Relaxed structures: CoBr2

In CoBr2, every Co atom was replaced by Fe, Ni or Cu. Each began in the structure of CoBr2, and the atoms and the lattice relaxed within its symmetry.

FeBr2 (P-3m1), held on the lattice of CoBr2, spin-polarized, relaxed in rev-vdW-DF2 (VASP):
{"group": "P-3m1", "cell": {"a": 3.68, "c": 6.067}, "sites": [["Br", "2d", "1/3", "2/3", 0.2467], ["Fe", "1a", 0, 0, 0]]}
